Relaxed structures: CuCl

The crystal structure of CuCl was changed from rocksalt to wurtzite or P21/m. The composition was held, and the atoms and the lattice relaxed within each structure's symmetry.

CuCl (Fm-3m), unstable to distortion according to a learned potential, relaxed in PBEsol (GPAW):
{"group": "Fm-3m", "cell": {"a": 5.016}, "sites": [["Cl", "4b", 0, 0, 0.5], ["Cu", "4a", 0, 0, 0]]}

CuCl (P4/nmm), unstable to distortion according to a learned potential, relaxed in PBEsol (GPAW):
{"group": "P4/nmm", "origin": 2, "cell": {"a": 3.699, "c": 5.599}, "sites": [["Cl", "2c", 0.25, 0.25, 0.7356], ["Cu", "2a", 0.25, 0.75, 0]]}
